Relaxed structures: TaN

Superlattices of TaN and NbN were built with (0001) interfaces. Each has n planes of Ta and then n of Nb, and n was varied. Each stands free: its atoms and lattice relaxed, so the two kinds of layer share one in-plane lattice. The two pure crystals are given unstrained, in the same structure.

TaNbN2 (P-6m2), 1 + 1 superlattice, relaxed in r2SCAN:
{"group": "P-6m2", "cell": {"a": 2.944, "c": 5.763}, "sites": [["N", "2i", "2/3", "1/3", 0.2522], ["Nb", "1a", 0, 0, 0], ["Ta", "1b", 0, 0, 0.5]]}

TaNbN2 (P-6m2), 1 + 1 superlattice, relaxed in PBEsol:
{"group": "P-6m2", "cell": {"a": 2.929, "c": 5.73}, "sites": [["N", "2i", "2/3", "1/3", 0.2516], ["Nb", "1a", 0, 0, 0], ["Ta", "1b", 0, 0, 0.5]]}

TaNbN2 (P-6m2), 2 + 2 superlattice, relaxed in r2SCAN:
{"group": "P-6m2", "cell": {"a": 2.944, "c": 11.526}, "sites": [["N", "1e", "2/3", "1/3", 0], ["N", "1f", "2/3", "1/3", 0.5], ["N", "2i", "2/3", "1/3", 0.2512], ["Nb", "2g", 0, 0, 0.1249], ["Ta", "2g", 0, 0, 0.3749]]}

TaNbN2 (P-6m2), 2 + 2 superlattice, relaxed in PBEsol:
{"group": "P-6m2", "cell": {"a": 2.929, "c": 11.459}, "sites": [["N", "1e", "2/3", "1/3", 0], ["N", "1f", "2/3", "1/3", 0.5], ["N", "2i", "2/3", "1/3", 0.2507], ["Nb", "2g", 0, 0, 0.1248], ["Ta", "2g", 0, 0, 0.3748]]}
